Relaxed structures: MgHgSn2P4

In MgHgSn2P4, one P atom in 16 was replaced by Ge, As or Se. All runs used one cell of 32 atoms, in which the atoms and the lattice relaxed.

MgHgSn2P4 (I-4), relaxed in r2SCAN+rVV10:
{"group": "I-4", "cell": {"a": 5.893, "c": 11.491}, "sites": [["Hg", "2c", 0, 0.5, 0.25], ["Mg", "2a", 0, 0, 0], ["P", "8g", 0.2455, 0.7473, 0.6237], ["Sn", "2b", 0, 0, 0.5], ["Sn", "2d", 0, 0.5, 0.75]]}

MgHgSn2P4 (I-4), relaxed in HISS:
{"group": "I-4", "cell": {"a": 5.871, "c": 11.463}, "sites": [["Hg", "2c", 0, 0.5, 0.25], ["Mg", "2a", 0, 0, 0], ["P", "8g", 0.2429, 0.748, 0.624], ["Sn", "2b", 0, 0, 0.5], ["Sn", "2d", 0, 0.5, 0.75]]}

Ge substituting for P in MgHgSn2P4 (I-4), 1 in 16, relaxed in r2SCAN:
32
Lattice="5.8886 5.8902 0.0246 -5.9152 5.917 -0.0168 0.0269 5.9112 11.6735" pbc="T T T"
Sn -2.956 2.999 0.021
Mg -0.009 11.816 0.063
P 1.441 4.411 1.396
P -1.475 7.426 1.448
P 4.427 7.432 1.467
P 1.454 10.328 1.503
Sn 0.004 2.99 2.9
Hg 2.932 5.879 2.874
Hg -2.967 5.964 2.946
Sn -0.034 8.876 2.931
P 1.403 7.353 4.35
P -1.455 4.438 4.378
P -4.492 7.454 4.374
P -1.496 10.351 4.369
Mg 3.037 8.687 5.723
Mg -2.962 8.874 5.827
Sn 0.012 11.779 5.829
Sn -0.009 5.899 5.855
P -1.509 7.354 7.286
Ge 1.551 10.216 7.251
P -4.413 10.384 7.272
P -1.462 13.258 7.29
Sn -2.944 11.823 8.737
Hg -0.024 8.792 8.811
Sn 2.924 11.782 8.837
Hg -0.01 14.774 8.781
P -1.485 10.38 10.221
P 1.543 7.356 10.259
P 4.45 10.374 10.288
P 1.528 13.326 10.267
Mg 0.011 11.853 11.662
Sn -2.924 14.782 11.668

Ge substituting for P in MgHgSn2P4 (I-4), 1 in 16, relaxed in PBEsol:
32
Lattice="5.8616 5.8575 0.0232 -5.8866 5.8827 -0.0189 0.0282 5.8742 11.6423" pbc="T T T"
Sn -2.944 2.984 0.022
Mg -0.008 11.75 0.063
P 1.442 4.401 1.393
P -1.475 7.373 1.449
P 4.398 7.381 1.47
P 1.455 10.284 1.508
Sn 0.004 2.98 2.892
Hg -2.957 5.938 2.937
Hg 2.913 5.853 2.865
Sn -0.038 8.831 2.923
P 1.399 7.302 4.329
P -1.504 10.307 4.349
P -1.463 4.428 4.357
P -4.464 7.406 4.358
Mg 3.047 8.616 5.688
Sn -0.012 5.865 5.845
Mg -2.942 8.82 5.809
Sn 0.024 11.699 5.815
Ge 1.549 10.113 7.228
P -1.496 7.324 7.278
P -4.398 10.308 7.255
P -1.434 13.189 7.279
Sn -2.928 11.754 8.708
Hg -0.031 8.735 8.801
Sn 2.907 11.704 8.805
Hg -0.003 14.691 8.758
P 1.526 7.318 10.225
P -1.467 10.312 10.186
P 4.445 10.308 10.25
P 1.513 13.255 10.227
Mg 0.012 11.787 11.625
Sn -2.905 14.697 11.632

Ge substituting for P in MgHgSn2P4 (I-4), 1 in 16, relaxed in r2SCAN+rVV10:
32
Lattice="5.8655 5.8658 0.0248 -5.8928 5.8931 -0.0172 0.0271 5.8868 11.6351" pbc="T T T"
Sn -2.944 2.989 0.021
Mg -5.874 5.903 0.04
P 1.435 4.396 1.388
P -1.47 7.393 1.443
P 4.409 7.399 1.463
P 1.449 10.29 1.501
Sn 0.003 2.981 2.891
Hg -2.956 5.943 2.938
Hg 2.919 5.855 2.863
Sn -0.035 8.841 2.923
P 1.398 7.32 4.334
P -1.454 4.422 4.363
P -4.473 7.426 4.361
P -1.495 10.311 4.355
Mg 3.029 8.646 5.7
Sn -0.011 5.874 5.838
Mg -2.95 8.837 5.809
Sn 0.016 11.726 5.812
Ge 1.549 10.163 7.226
P -4.397 10.337 7.248
P -1.506 7.327 7.264
P -1.453 13.206 7.267
Sn -2.933 11.775 8.707
Hg -0.026 8.755 8.783
Sn 2.909 11.73 8.808
Hg -0.012 14.714 8.752
P 1.535 7.326 10.224
P -1.476 10.338 10.186
P 1.519 13.273 10.232
P 4.438 10.333 10.254
Mg 0.011 11.807 11.622
Sn -2.911 14.722 11.628

Ge substituting for P in MgHgSn2P4 (I-4), 1 in 16, relaxed in HSE06:
32
Lattice="5.8835 5.8885 0.0262 -5.9072 5.9123 -0.0197 0.0329 5.9066 11.6566" pbc="T T T"
Sn -2.952 2.995 0.018
Sn -2.945 8.868 -0.006
Mg -0.007 11.807 0.065
P 1.44 4.404 1.397
P -1.472 7.428 1.445
P 4.423 7.436 1.468
P 1.458 10.316 1.501
Sn 0.002 2.99 2.898
Hg 2.931 5.877 2.868
Hg -2.96 5.957 2.937
Sn -0.032 8.872 2.924
P 1.398 7.348 4.339
P -1.449 4.437 4.374
P -4.487 7.449 4.36
P -1.486 10.348 4.357
Mg 3.036 8.674 5.713
Sn -0.004 5.896 5.844
Mg -2.954 8.869 5.814
Sn 0.011 11.78 5.814
Ge 1.546 10.22 7.242
P -1.497 7.349 7.273
P -4.403 10.382 7.259
P -1.455 13.249 7.28
Sn -2.931 11.813 8.72
Hg -0.024 8.76 8.823
Sn 2.934 11.781 8.824
Hg -0.002 14.769 8.766
P -1.478 10.37 10.202
P 1.539 13.319 10.248
P 1.559 7.345 10.25
P 4.448 10.369 10.274
Mg 0.02 11.846 11.643

As substituting for P in MgHgSn2P4 (I-4), 1 in 16, relaxed in r2SCAN:
32
Lattice="5.933 5.9227 0.0018 -5.9293 5.9191 -0.0027 0.0062 5.9201 11.5604" pbc="T T T"
Sn 2.957 8.898 0.016
Mg 0.011 11.844 0.021
P 1.471 4.417 1.404
P -1.462 7.435 1.428
P 4.467 7.447 1.43
P 1.468 10.339 1.454
Sn 0.011 2.977 2.872
Hg -2.965 5.938 2.896
Hg 2.962 5.922 2.866
Sn -0.006 8.885 2.894
P -1.435 4.438 4.333
P -4.485 7.431 4.341
P 1.447 7.406 4.334
P -1.468 10.352 4.336
Mg 3.02 8.837 5.716
Sn 0.007 5.921 5.783
Mg -2.964 8.882 5.776
Sn -0.012 11.852 5.756
P -1.499 7.369 7.207
As 1.504 10.325 7.21
P -4.426 10.39 7.207
P -1.487 13.295 7.21
Sn -2.96 11.841 8.66
Sn 2.993 11.85 8.691
Hg 0.013 14.802 8.673
Hg -0.063 8.816 8.757
P -1.521 10.39 10.147
P 4.448 10.385 10.144
P 1.533 13.319 10.136
P 1.535 7.371 10.15
Mg 0.012 11.855 11.551
Sn -2.944 14.806 11.554

As substituting for P in MgHgSn2P4 (I-4), 1 in 16, relaxed in PBEsol:
32
Lattice="5.9093 5.8962 0.0012 -5.9042 5.8911 -0.0031 0.0067 5.8918 11.5198" pbc="T T T"
Sn 2.945 8.858 0.016
Mg 0.012 11.791 0.021
P 1.474 4.41 1.404
P -1.464 7.388 1.43
P 4.439 7.402 1.432
P 1.47 10.304 1.457
Sn 0.012 2.964 2.86
Hg -2.954 5.912 2.885
Hg 2.948 5.897 2.856
Sn -0.007 8.846 2.884
P -1.44 4.429 4.307
P -4.455 7.389 4.32
P 1.451 7.365 4.312
P -1.475 10.314 4.314
Mg 3.018 8.791 5.686
Sn -0.009 11.795 5.736
Sn 0.008 5.894 5.765
Mg -2.95 8.84 5.754
P -1.486 7.346 7.189
P -4.415 10.327 7.188
As 1.493 10.255 7.188
P -1.469 13.245 7.193
Sn -2.946 11.785 8.628
Hg 0.016 14.733 8.643
Hg -0.065 8.771 8.73
Sn 2.98 11.792 8.658
P 1.518 7.343 10.11
P -1.503 10.335 10.106
P 4.445 10.329 10.101
P 1.517 13.264 10.092
Mg 0.014 11.802 11.509
Sn -2.928 14.737 11.511

As substituting for P in MgHgSn2P4 (I-4), 1 in 16, relaxed in r2SCAN+rVV10:
32
Lattice="5.9124 5.9012 0.0018 -5.9087 5.8975 -0.0026 0.0061 5.8987 11.5155" pbc="T T T"
Mg -5.901 5.9 0.019
Sn 2.946 8.866 0.017
P 1.466 4.404 1.398
P -1.457 7.404 1.423
P 4.451 7.417 1.424
P 1.463 10.305 1.45
Sn 0.012 2.966 2.861
Hg -2.955 5.917 2.885
Hg 2.951 5.901 2.854
Sn -0.006 8.853 2.884
P -1.433 4.423 4.315
P -4.466 7.404 4.325
P 1.445 7.379 4.317
P -1.467 10.315 4.32
Mg 3.011 8.804 5.692
Sn -0.011 11.807 5.735
Sn 0.007 5.9 5.761
Mg -2.954 8.85 5.753
P -1.494 7.345 7.178
P -4.412 10.349 7.18
As 1.498 10.281 7.183
P -1.481 13.249 7.183
Sn -2.95 11.798 8.625
Hg 0.012 14.748 8.64
Hg -0.064 8.782 8.726
Sn 2.981 11.805 8.656
P 1.527 7.344 10.111
P 4.436 10.347 10.104
P -1.513 10.354 10.108
P 1.525 13.271 10.096
Mg 0.012 11.813 11.506
Sn -2.932 14.752 11.508

As substituting for P in MgHgSn2P4 (I-4), 1 in 16, relaxed in HISS:
32
Lattice="5.8897 5.8808 0.002 -5.886 5.877 -0.003 0.0068 5.8779 11.4896" pbc="T T T"
Sn 2.937 8.834 0.016
Mg 0.01 11.759 0.021
P 1.464 4.373 1.4
P -1.457 7.393 1.424
P 4.429 7.405 1.426
P 1.462 10.253 1.448
Sn 0.011 2.955 2.855
Hg -2.943 5.892 2.878
Hg 2.939 5.879 2.85
Sn -0.005 8.821 2.876
P -1.413 4.409 4.303
P 1.423 7.349 4.304
P -4.464 7.373 4.309
P -1.445 10.282 4.306
Sn 0.007 5.879 5.749
Mg -2.942 8.817 5.742
Mg 2.998 8.772 5.681
Sn -0.015 11.77 5.719
P -1.481 7.306 7.169
P -4.398 10.329 7.167
As 1.495 10.271 7.166
P -1.473 13.188 7.172
Sn -2.938 11.756 8.609
Sn 2.974 11.769 8.642
Hg 0.014 14.697 8.619
Hg -0.05 8.763 8.692
P 1.533 7.323 10.083
P -1.521 10.309 10.078
P 4.403 10.304 10.079
P 1.533 13.228 10.071
Mg 0.01 11.769 11.48
Sn -2.924 14.698 11.483

As substituting for P in MgHgSn2P4 (I-4), 1 in 16, relaxed in HSE06:
32
Lattice="5.9229 5.913 0.0019 -5.9191 5.9092 -0.003 0.0067 5.91 11.5582" pbc="T T T"
Sn 2.953 8.882 0.016
Mg 0.011 11.824 0.021
P 1.47 4.405 1.406
P -1.462 7.426 1.43
P 4.457 7.439 1.432
P 1.467 10.317 1.455
Sn 0.011 2.971 2.871
Hg -2.96 5.926 2.895
Hg 2.956 5.911 2.867
Sn -0.006 8.87 2.893
P -1.428 4.432 4.33
P -4.482 7.417 4.338
P 1.439 7.392 4.332
P -1.461 10.336 4.334
Mg 3.018 8.819 5.712
Sn 0.007 5.911 5.783
Mg -2.959 8.866 5.775
Sn -0.014 11.833 5.754
P -1.493 7.353 7.209
As 1.505 10.315 7.208
P -4.42 10.377 7.207
P -1.483 13.267 7.212
Hg -0.054 8.809 8.747
Sn -2.955 11.821 8.66
Sn 2.99 11.832 8.692
Hg 0.014 14.778 8.671
P 1.535 7.36 10.147
P -1.522 10.37 10.142
P 4.436 10.364 10.142
P 1.534 13.298 10.133
Mg 0.011 11.834 11.549
Sn -2.939 14.779 11.551

Se substituting for P in MgHgSn2P4 (I-4), 1 in 16, relaxed in r2SCAN:
32
Lattice="5.9582 5.9241 0.0405 -5.9407 5.9066 -0.0424 0.0898 5.9135 11.6447" pbc="T T T"
Sn -2.974 2.993 -0.004
Mg -5.893 5.913 0.017
Sn -2.918 8.886 -0.001
P 1.469 4.428 1.407
P -1.442 7.409 1.423
P 4.5 7.468 1.455
P 1.519 10.355 1.507
Hg 2.955 5.956 2.845
Sn 0.011 2.985 2.894
Hg -2.925 5.925 2.919
Sn 0.012 8.872 2.894
P -4.489 7.421 4.329
P -1.534 10.32 4.279
P -1.415 4.446 4.396
P 1.495 7.435 4.37
Sn -0.102 11.859 5.67
Sn 0.084 5.916 5.813
Mg -2.961 8.851 5.794
Mg 3.003 8.882 5.819
P -1.428 7.373 7.223
P -4.38 10.379 7.233
P -1.451 13.319 7.24
Se 1.475 10.429 7.277
Sn -2.881 11.809 8.678
Hg 0.148 14.71 8.725
Sn 3.205 11.814 8.838
Hg -0.069 8.614 8.951
P -1.419 10.383 10.184
P 1.687 13.296 10.222
P 1.674 7.357 10.259
P 4.655 10.327 10.301
Mg 0.118 11.847 11.601

Se substituting for P in MgHgSn2P4 (I-4), 1 in 16, relaxed in PBEsol:
32
Lattice="5.9319 5.9037 0.0374 -5.9158 5.8876 -0.0351 0.0791 5.8979 11.5903" pbc="T T T"
Sn -2.963 2.984 -0.002
Mg -5.878 5.894 0.015
Sn -2.914 8.861 0.005
P 1.472 4.431 1.416
P -1.447 7.377 1.426
P 4.468 7.428 1.451
P 1.514 10.333 1.502
Hg 2.949 5.936 2.843
Sn 0.006 2.974 2.88
Hg -2.915 5.904 2.902
Sn 0.013 8.843 2.883
P -4.456 7.387 4.304
P 1.498 7.4 4.345
P -1.531 10.295 4.266
P -1.429 4.439 4.369
Sn -0.101 11.83 5.653
Sn 0.078 5.894 5.785
Mg -2.955 8.826 5.772
Mg 2.984 8.851 5.795
P -1.42 7.363 7.19
P -4.377 10.334 7.214
P -1.44 13.288 7.222
Se 1.443 10.375 7.266
Sn -2.873 11.769 8.647
Hg 0.134 14.672 8.69
Sn 3.176 11.789 8.789
Hg -0.066 8.593 8.898
P -1.405 10.338 10.136
P 1.649 7.337 10.207
P 4.625 10.289 10.232
P 1.653 13.265 10.168
Mg 0.104 11.814 11.553

Se substituting for P in MgHgSn2P4 (I-4), 1 in 16, relaxed in r2SCAN+rVV10:
32
Lattice="5.9376 5.8833 0.0537 -5.9209 5.8667 -0.0564 0.1161 5.8724 11.6139" pbc="T T T"
Sn -2.962 2.981 -0.016
Mg -5.856 5.88 0.018
Sn -2.893 8.825 -0.005
P 1.453 4.397 1.39
P -1.431 7.345 1.42
P 4.486 7.421 1.458
P 1.523 10.29 1.521
Hg 2.925 5.922 2.82
Sn 0.012 2.965 2.886
Hg -2.909 5.888 2.929
Sn 0.008 8.812 2.885
P -1.563 10.241 4.238
P -4.486 7.368 4.309
P -1.4 4.419 4.39
P 1.5 7.4 4.36
Sn -0.124 11.757 5.642
Sn 0.101 5.879 5.8
Mg -2.949 8.77 5.773
Mg 2.984 8.844 5.823
P -1.403 7.329 7.208
P -4.349 10.306 7.204
P -1.444 13.245 7.205
Se 1.478 10.39 7.274
Sn -2.854 11.732 8.642
Hg 0.183 14.569 8.692
Sn 3.252 11.699 8.836
Hg -0.035 8.557 8.921
P -1.389 10.321 10.141
P 1.696 7.316 10.237
P 1.73 13.193 10.196
P 4.716 10.24 10.304
Mg 0.145 11.769 11.554
